Relaxed structures: Ga4AlAs5

Biaxial strain was applied to Ga4AlAs5 in the (001) plane. Positive strain is tensile. The atoms and the rest of the lattice relaxed, so that the only stress is the imposed one.

Ga4AlAs5 (I-4), relaxed in LDA (VASP):
{"group": "I-4", "cell": {"a": 8.886, "c": 5.62}, "sites": [["Al", "2b", 0, 0, 0.5], ["As", "2d", 0, 0.5, 0.75], ["As", "8g", 0.1003, 0.7996, 0.2488], ["Ga", "8g", 0.1, 0.3004, 0.0003]]}

Ga4AlAs5 (I-4), relaxed in SCAN (GPAW):
{"group": "I-4", "cell": {"a": 8.969, "c": 5.673}, "sites": [["Al", "2b", 0, 0, 0.5], ["As", "2d", 0, 0.5, 0.75], ["As", "8g", 0.0999, 0.8004, 0.2502], ["Ga", "8g", 0.1, 0.3001, 0.0003]]}

Ga4AlAs5 (I-4), +0.5% biaxial strain in the (001) plane, relaxed in r2SCAN (VASP):
{"group": "I-4", "cell": {"a": 9.009, "c": 5.644}, "sites": [["Al", "2b", 0, 0, 0.5], ["As", "2d", 0, 0.5, 0.75], ["As", "8g", 0.0999, 0.8002, 0.2498], ["Ga", "8g", 0.1003, 0.3003, 0.0004]]}

Ga4AlAs5 (I-4), +0.5% biaxial strain in the (001) plane, relaxed in PBEsol (GPAW):
{"group": "I-4", "cell": {"a": 9.039, "c": 5.662}, "sites": [["Al", "2b", 0, 0, 0.5], ["As", "2d", 0, 0.5, 0.75], ["As", "8g", 0.0998, 0.8004, 0.2504], ["Ga", "8g", 0.1, 0.3001, 0.0002]]}

Ga4AlAs5 (I-4), +0.5% biaxial strain in the (001) plane, relaxed in LDA (VASP):
{"group": "I-4", "cell": {"a": 8.93, "c": 5.594}, "sites": [["Al", "2b", 0, 0, 0.5], ["As", "2d", 0, 0.5, 0.75], ["As", "8g", 0.1004, 0.7995, 0.2489], ["Ga", "8g", 0.1, 0.3004, 0.0002]]}

Ga4AlAs5 (I-4), +0.5% biaxial strain in the (001) plane, relaxed in SCAN (GPAW):
{"group": "I-4", "cell": {"a": 9.014, "c": 5.647}, "sites": [["Al", "2b", 0, 0, 0.5], ["As", "2d", 0, 0.5, 0.75], ["As", "8g", 0.0999, 0.8004, 0.2503], ["Ga", "8g", 0.1, 0.3001, 0.0003]]}

Ga4AlAs5 (I-4), +1% biaxial strain in the (001) plane, relaxed in r2SCAN (VASP):
{"group": "I-4", "cell": {"a": 9.054, "c": 5.619}, "sites": [["Al", "2b", 0, 0, 0.5], ["As", "2d", 0, 0.5, 0.75], ["As", "8g", 0.0998, 0.8002, 0.2499], ["Ga", "8g", 0.1003, 0.3003, 0.0004]]}

Ga4AlAs5 (I-4), +1% biaxial strain in the (001) plane, relaxed in PBEsol (GPAW):
{"group": "I-4", "cell": {"a": 9.084, "c": 5.635}, "sites": [["Al", "2b", 0, 0, 0.5], ["As", "2d", 0, 0.5, 0.75], ["As", "8g", 0.0999, 0.8003, 0.2505], ["Ga", "8g", 0.1, 0.3, 0.0002]]}

Ga4AlAs5 (I-4), +1% biaxial strain in the (001) plane, relaxed in LDA (VASP):
{"group": "I-4", "cell": {"a": 8.975, "c": 5.567}, "sites": [["Al", "2b", 0, 0, 0.5], ["As", "2d", 0, 0.5, 0.75], ["As", "8g", 0.1004, 0.7995, 0.2491], ["Ga", "8g", 0.0999, 0.3003, 0.0002]]}

Ga4AlAs5 (I-4), +1% biaxial strain in the (001) plane, relaxed in SCAN (GPAW):
{"group": "I-4", "cell": {"a": 9.059, "c": 5.621}, "sites": [["Al", "2b", 0, 0, 0.5], ["As", "2d", 0, 0.5, 0.75], ["As", "8g", 0.0999, 0.8003, 0.2504], ["Ga", "8g", 0.1, 0.3001, 0.0003]]}

Ga4AlAs5 (I-4), +1.5% biaxial strain in the (001) plane, relaxed in r2SCAN (VASP):
{"group": "I-4", "cell": {"a": 9.099, "c": 5.594}, "sites": [["Al", "2b", 0, 0, 0.5], ["As", "2d", 0, 0.5, 0.75], ["As", "8g", 0.0999, 0.8002, 0.25], ["Ga", "8g", 0.1003, 0.3003, 0.0004]]}

Ga4AlAs5 (I-4), +1.5% biaxial strain in the (001) plane, relaxed in PBEsol (GPAW):
{"group": "I-4", "cell": {"a": 9.129, "c": 5.607}, "sites": [["Al", "2b", 0, 0, 0.5], ["As", "2d", 0, 0.5, 0.75], ["As", "8g", 0.0999, 0.8003, 0.2506], ["Ga", "8g", 0.0999, 0.3, 0.0002]]}

Ga4AlAs5 (I-4), +1.5% biaxial strain in the (001) plane, relaxed in LDA (VASP):
{"group": "I-4", "cell": {"a": 9.019, "c": 5.541}, "sites": [["Al", "2b", 0, 0, 0.5], ["As", "2d", 0, 0.5, 0.75], ["As", "8g", 0.1004, 0.7995, 0.2492], ["Ga", "8g", 0.0999, 0.3003, 0.0002]]}

Ga4AlAs5 (I-4), +1.5% biaxial strain in the (001) plane, relaxed in SCAN (GPAW):
{"group": "I-4", "cell": {"a": 9.103, "c": 5.595}, "sites": [["Al", "2b", 0, 0, 0.5], ["As", "2d", 0, 0.5, 0.75], ["As", "8g", 0.0999, 0.8003, 0.2505], ["Ga", "8g", 0.0999, 0.3001, 0.0002]]}

Ga4AlAs5 (I-4), +1.5% biaxial strain in the (001) plane, other dimensions held, relaxed in r2SCAN (VASP):
{"group": "I-4", "cell": {"a": 9.099, "c": 5.669}, "sites": [["Al", "2b", 0, 0, 0.5], ["As", "2d", 0, 0.5, 0.75], ["As", "8g", 0.0998, 0.8002, 0.2501], ["Ga", "8g", 0.1002, 0.3001, 0.0001]]}

Ga4AlAs5 (I-4), +1.5% biaxial strain in the (001) plane, other dimensions held, relaxed in PBEsol (GPAW):
{"group": "I-4", "cell": {"a": 9.129, "c": 5.692}, "sites": [["Al", "2b", 0, 0, 0.5], ["As", "2d", 0, 0.5, 0.75], ["As", "8g", 0.0999, 0.8003, 0.2504], ["Ga", "8g", 0.1, 0.3, 0.0002]]}

Ga4AlAs5 (I-4), +1.5% biaxial strain in the (001) plane, other dimensions held, relaxed in LDA (VASP):
{"group": "I-4", "cell": {"a": 9.019, "c": 5.621}, "sites": [["Al", "2b", 0, 0, 0.5], ["As", "2d", 0, 0.5, 0.75], ["As", "8g", 0.1004, 0.7995, 0.2491], ["Ga", "8g", 0.0999, 0.3003, 0.0002]]}

Ga4AlAs5 (I-4), +1.5% biaxial strain in the (001) plane, other dimensions held, relaxed in SCAN (GPAW):
{"group": "I-4", "cell": {"a": 9.103, "c": 5.672}, "sites": [["Al", "2b", 0, 0, 0.5], ["As", "2d", 0, 0.5, 0.75], ["As", "8g", 0.0999, 0.8003, 0.2504], ["Ga", "8g", 0.1, 0.3001, 0.0003]]}
